Relaxed structures: In2AlNP2

Films of In2AlNP2 with (11-20) faces were cut to different thicknesses. Each has the bulk's composition, and bare surfaces. Indices refer to the conventional cell of the ordered crystal (P3m1). The in-plane lattice was held at the bulk's, and all atoms relaxed.

In2AlNP2 (P3m1), relaxed in r2SCAN (VASP):
{"group": "P3m1", "cell": {"a": 3.856, "c": 9.516}, "sites": [["Al", "1c", "2/3", "1/3", 0.6678], ["In", "1a", 0, 0, 0.019], ["In", "1b", "1/3", "2/3", 0.3101], ["N", "1b", "1/3", "2/3", 0.0821], ["P", "1a", 0, 0, 0.7498], ["P", "1c", "2/3", "1/3", 0.4212]]}

The (11-20) surface of In2AlNP2 (P3m1), 3.8 Å film, relaxed in r2SCAN (VASP):
12
Lattice="9.5106 0 0 0 6.6808 0 0 0 14.9206" pbc="T T F"
P 5.359 5.814 6.021
P 2.375 3.434 6.29
N 8.52 1.31 6.973
Al 3.337 5.407 7.075
In 6.488 1.018 7.216
In 0.076 3.059 7.191
In 6.488 4.358 7.705
In 0.076 6.399 7.73
Al 3.337 2.067 7.846
N 8.52 4.65 7.948
P 2.375 0.094 8.631
P 5.359 2.474 8.899

The (11-20) surface of In2AlNP2 (P3m1), 5.8 Å film, relaxed in r2SCAN (VASP):
18
Lattice="9.5106 0 0 0 6.6808 0 0 0 16.8413" pbc="T T F"
P 5.576 5.463 6.075
P 2.372 3.34 6.292
In 6.568 0.985 6.648
N 8.622 1.279 6.728
Al 3.363 5.374 6.792
In 9.44 3.199 6.877
In 9.307 0.041 8.421
P 2.39 0.107 8.421
Al 3.014 2.429 8.421
P 5.364 2.356 8.421
In 6.423 4.638 8.421
N 8.616 4.597 8.421
In 9.44 3.199 9.965
Al 3.363 5.374 10.05
N 8.622 1.279 10.114
In 6.568 0.985 10.193
P 2.372 3.34 10.55
P 5.576 5.463 10.766

The (11-20) surface of In2AlNP2 (P3m1), 7.7 Å film, relaxed in r2SCAN (VASP):
24
Lattice="9.5106 0 0 0 6.6808 0 0 0 18.7619" pbc="T T F"
P 5.546 5.482 5.97
P 2.397 3.322 6.286
In 6.568 0.943 6.697
N 8.614 1.285 6.849
Al 3.38 5.344 6.853
In 0.014 3.164 7.056
In 6.471 4.581 8.214
Al 3.1 2.338 8.313
In 9.287 0.006 8.41
P 2.364 0.07 8.427
P 5.439 2.315 8.442
N 8.639 4.554 8.461
N 8.639 1.214 10.301
P 2.364 3.411 10.335
P 5.439 5.655 10.32
In 9.287 3.346 10.352
Al 3.1 5.678 10.449
In 6.471 1.241 10.548
In 0.014 6.504 11.706
Al 3.38 2.003 11.909
N 8.614 4.626 11.913
In 6.568 4.283 12.065
P 2.397 6.663 12.476
P 5.546 2.141 12.792
